Na4PdAu3Pb4 (C222)

This crystal was modelled from NaAuPb (Fmmm; itself made from Na2Au by substitution) by replacing 25% of the Au by Pd in an ordered pattern.

How was it computed?
We optimised the atoms and lattice with plane-wave PBEsol, keeping the symmetry. For comparison we relaxed it with the machine-learned potential PET-OMat-S.

Computing times, on virtual CPUs of a shared Intel Xeon (Granite Rapids) server
Method | k-points | One run
PBEsol | 6×5×5 | 3.8 min on 1 CPU
PET-OMat-S | n/a | under 1 s on 1 CPU
One run is the wall time to compute the 12-atom cell from scratch, at fixed geometry with those k-points, plus any analysis of its bands, orbitals and charges, which differs between methods.

The density of states is a broadened average over interpolated bands, and can be 20% or more from the value at the Fermi level itself.

Where are the atoms?
data_Na4PdAu3Pb4
_symmetry_space_group_name_H-M 'C222'
_symmetry_Int_Tables_number 21
_cell_length_a 9.554
_cell_length_b 10.476
_cell_length_c 5.607
_cell_angle_alpha 90
_cell_angle_beta 90
_cell_angle_gamma 90
loop_
_atom_site_label
_atom_site_fract_x
_atom_site_fract_y
_atom_site_fract_z
Na1 0.0829 0.2494 0.7498
Pd1 0 0 0.5
Au1 0 0.5 0
Au2 0 0 0
Au3 0 0.5 0.5
Pb1 0.2441 0.0942 0.2562

What does the calculation predict?
Property | Method and value
Formation energy (eV/atom) | PBEsol gives −0.229, PET-OMat-S gives −0.261
Volume per atom (Å³) | PBEsol gives 23.38, PET-OMat-S gives 24.78
Bulk modulus (GPa) | PET-OMat-S gives 42
Density of states within 0.4 eV of E_F (states/eV per atom) | PBEsol gives 0.31

It has no band gap in PBEsol.

What is known of its stability?
At 0 K, PET-OMat-S finds no imaginary vibration in a supercell of 24 atoms. Its PBEsol energy of mixing from NaAuPb and NaPdPb in the Fmmm structure is −7 meV/atom.